Computed properties of CsSnSbBr6 (P312)

The starting structure is a calculated one from the Alexandria database (agm005095196).

Method
We optimised the atoms and lattice with plane-wave r2SCAN in VASP, keeping the symmetry. For comparison we relaxed it with the hybrid HSE06 (VASP) and PBEsol (GPAW).

Computing times, on virtual CPUs of a shared AMD EPYC server
Method | k-points | One run
r2SCAN (VASP) | 4×4×3 | not given
PBEsol (GPAW) | 4×4×3 | 2.8 min on 2 CPUs
SCAN (VASP) | 4×4×3 | not given
TM (VASP) | 4×4×3 | not given
HSE06 (VASP) | 2×2×2 | not given
One run is the wall time to compute the 9-atom cell from scratch, at fixed geometry with those k-points, plus any analysis of its bands, orbitals and charges, which differs between methods. Semilocal runs correct the energies, forces and stresses of HSE06 (VASP) for a coarse k-mesh, and a single run's time leaves them out.

Spin-orbit coupling is left out of the properties listed below, though the crystal holds Sb. The formation energy's elemental references include the Br2 molecule. The HSE06 k-mesh is coarse, which can put its gap about 0.05 eV off.

Structure
The crystal is trigonal (P312). Its primitive cell in extended XYZ format, in Å:
9
Lattice="7.4949 0 0 -3.7474 6.4908 0 0 0 8.0752" pbc="T T T"
Br 2.77 0.111 2.362
Br 6.013 2.343 2.362
Br 2.459 4.036 2.362
Br 5.036 4.036 5.713
Br 4.725 0.111 5.713
Br 1.481 2.343 5.713
Sn 0 4.327 4.038
Sb 3.747 2.164 4.038
Cs 0 0 0

Cs has 6 Br at 3.64 Å; Sn has 6 Br at 2.99 Å; Sb has 6 Br at 2.82 Å.

Properties
Property | r2SCAN | HSE06 | PBEsol
Band gap (eV) | 2.78 | 3.25 | 2.37
Formation energy (eV/atom) | −1.158 | −1.059 | −1.092
Volume per atom (Å³) | 43.65 | 44.27 | 42.09
Bulk modulus (GPa) | 11 | n/a | 10
Harmonic-mean electron mass (m_e) | 0.723 | 0.681 | 0.635
Shear modulus (GPa) | 2 | n/a | 2

In r2SCAN the valence edge is mainly Br p and Sn s; the conduction edge is mainly Sb p, Sn p and Br p. The hybrid M06-SX in the program VASP has no result, as it failed a test of convergence.

Stability
At 0 K, PBEsol finds a vibration that is very soft or unstable.